Relaxed structures: AlP

In AlP, every Al atom was replaced by Ga or In. Each began in the structure of AlP, and the atoms and the lattice relaxed within its symmetry.

GaP (F-43m), held on the lattice of AlP, relaxed in PBE+D3(BJ) (GPAW):
{"group": "F-43m", "cell": {"a": 5.457}, "sites": [["Ga", "4a", 0, 0, 0], ["P", "4d", 0.25, 0.25, 0.75]]}
